Relaxed structures: Ta2Si

In Ta2Si, one Si atom in 8 was replaced by Cu, Cd or Pt. All runs used one cell of 24 atoms, in which the atoms and the lattice relaxed.

Cu substituting for Si in Ta2Si (I4/mcm), 1 in 8, relaxed in r2SCAN:
{"group": "I422", "cell": {"a": 8.746, "c": 10.037}, "sites": [["Cu", "2a", 0, 0, 0], ["Si", "2b", 0, 0, 0.5], ["Si", "4c", 0, 0.5, 0], ["Si", "4d", 0, 0.5, 0.25], ["Si", "4e", 0, 0, 0.2442], ["Ta", "16k", 0.0871, 0.2497, 0.3741], ["Ta", "16k", 0.0887, 0.2504, 0.8757]]}

Cu substituting for Si in Ta2Si (I4/mcm), 1 in 8, relaxed in PBEsol:
{"group": "I422", "cell": {"a": 8.698, "c": 10.018}, "sites": [["Cu", "2a", 0, 0, 0], ["Si", "2b", 0, 0, 0.5], ["Si", "4c", 0, 0.5, 0], ["Si", "4d", 0, 0.5, 0.25], ["Si", "4e", 0, 0, 0.244], ["Ta", "16k", 0.0874, 0.2496, 0.374], ["Ta", "16k", 0.0892, 0.2502, 0.8758]]}

Cu substituting for Si in Ta2Si (I4/mcm), 1 in 8, relaxed in r2SCAN+SOC:
{"group": "I422", "cell": {"a": 8.744, "c": 10.033}, "sites": [["Cu", "2a", 0, 0, 0], ["Si", "2b", 0, 0, 0.5], ["Si", "4c", 0, 0.5, 0], ["Si", "4d", 0, 0.5, 0.25], ["Si", "4e", 0, 0, 0.244], ["Ta", "16k", 0.0872, 0.2498, 0.374], ["Ta", "16k", 0.0889, 0.2505, 0.8758]]}

Cu substituting for Si in Ta2Si (I4/mcm), 1 in 8, relaxed in HSE06:
{"group": "I422", "cell": {"a": 8.751, "c": 10.025}, "sites": [["Cu", "2a", 0, 0, 0], ["Si", "2b", 0, 0, 0.5], ["Si", "4c", 0, 0.5, 0], ["Si", "4d", 0, 0.5, 0.25], ["Si", "4e", 0, 0, 0.2439], ["Ta", "16k", 0.0867, 0.2498, 0.3741], ["Ta", "16k", 0.0883, 0.2505, 0.8755]]}

Cd substituting for Si in Ta2Si (I4/mcm), 1 in 8, relaxed in r2SCAN:
{"group": "I422", "cell": {"a": 8.786, "c": 10.169}, "sites": [["Cd", "2a", 0, 0, 0], ["Si", "2b", 0, 0, 0.5], ["Si", "4c", 0, 0.5, 0], ["Si", "4d", 0, 0.5, 0.25], ["Si", "4e", 0, 0, 0.252], ["Ta", "16k", 0.0867, 0.2525, 0.3752], ["Ta", "16k", 0.0904, 0.258, 0.8711]]}

Cd substituting for Si in Ta2Si (I4/mcm), 1 in 8, relaxed in PBEsol:
{"group": "I422", "cell": {"a": 8.738, "c": 10.145}, "sites": [["Cd", "2a", 0, 0, 0], ["Si", "2b", 0, 0, 0.5], ["Si", "4c", 0, 0.5, 0], ["Si", "4d", 0, 0.5, 0.25], ["Si", "4e", 0, 0, 0.2517], ["Ta", "16k", 0.0871, 0.2522, 0.3752], ["Ta", "16k", 0.091, 0.2577, 0.8711]]}

Cd substituting for Si in Ta2Si (I4/mcm), 1 in 8, relaxed in r2SCAN+SOC:
{"group": "I422", "cell": {"a": 8.788, "c": 10.155}, "sites": [["Cd", "2a", 0, 0, 0], ["Si", "2b", 0, 0, 0.5], ["Si", "4c", 0, 0.5, 0], ["Si", "4d", 0, 0.5, 0.25], ["Si", "4e", 0, 0, 0.2519], ["Ta", "16k", 0.0869, 0.2524, 0.3753], ["Ta", "16k", 0.0905, 0.258, 0.8712]]}

Cd substituting for Si in Ta2Si (I4/mcm), 1 in 8, relaxed in HSE06:
{"group": "I422", "cell": {"a": 8.786, "c": 10.162}, "sites": [["Cd", "2a", 0, 0, 0], ["Si", "2b", 0, 0, 0.5], ["Si", "4c", 0, 0.5, 0], ["Si", "4d", 0, 0.5, 0.25], ["Si", "4e", 0, 0, 0.2516], ["Ta", "16k", 0.0861, 0.2527, 0.3751], ["Ta", "16k", 0.09, 0.2582, 0.8712]]}

Pt substituting for Si in Ta2Si (I4/mcm), 1 in 8, relaxed in r2SCAN:
{"group": "I422", "cell": {"a": 8.789, "c": 10.088}, "sites": [["Pt", "2a", 0, 0, 0], ["Si", "2b", 0, 0, 0.5], ["Si", "4c", 0, 0.5, 0], ["Si", "4d", 0, 0.5, 0.25], ["Si", "4e", 0, 0, 0.2467], ["Ta", "16k", 0.0865, 0.2503, 0.3737], ["Ta", "16k", 0.091, 0.2537, 0.8737]]}

Pt substituting for Si in Ta2Si (I4/mcm), 1 in 8, relaxed in PBEsol:
{"group": "I422", "cell": {"a": 8.744, "c": 10.06}, "sites": [["Pt", "2a", 0, 0, 0], ["Si", "2b", 0, 0, 0.5], ["Si", "4c", 0, 0.5, 0], ["Si", "4d", 0, 0.5, 0.25], ["Si", "4e", 0, 0, 0.2465], ["Ta", "16k", 0.0868, 0.2503, 0.3737], ["Ta", "16k", 0.0915, 0.2537, 0.8737]]}

Pt substituting for Si in Ta2Si (I4/mcm), 1 in 8, relaxed in r2SCAN+SOC:
{"group": "I422", "cell": {"a": 8.786, "c": 10.084}, "sites": [["Pt", "2a", 0, 0, 0], ["Si", "2b", 0, 0, 0.5], ["Si", "4c", 0, 0.5, 0], ["Si", "4d", 0, 0.5, 0.25], ["Si", "4e", 0, 0, 0.2467], ["Ta", "16k", 0.0866, 0.2503, 0.3738], ["Ta", "16k", 0.0909, 0.2537, 0.8739]]}

Pt substituting for Si in Ta2Si (I4/mcm), 1 in 8, relaxed in HSE06:
{"group": "I422", "cell": {"a": 8.792, "c": 10.072}, "sites": [["Pt", "2a", 0, 0, 0], ["Si", "2b", 0, 0, 0.5], ["Si", "4c", 0, 0.5, 0], ["Si", "4d", 0, 0.5, 0.25], ["Si", "4e", 0, 0, 0.246], ["Ta", "16k", 0.0861, 0.2501, 0.3735], ["Ta", "16k", 0.0907, 0.2533, 0.874]]}
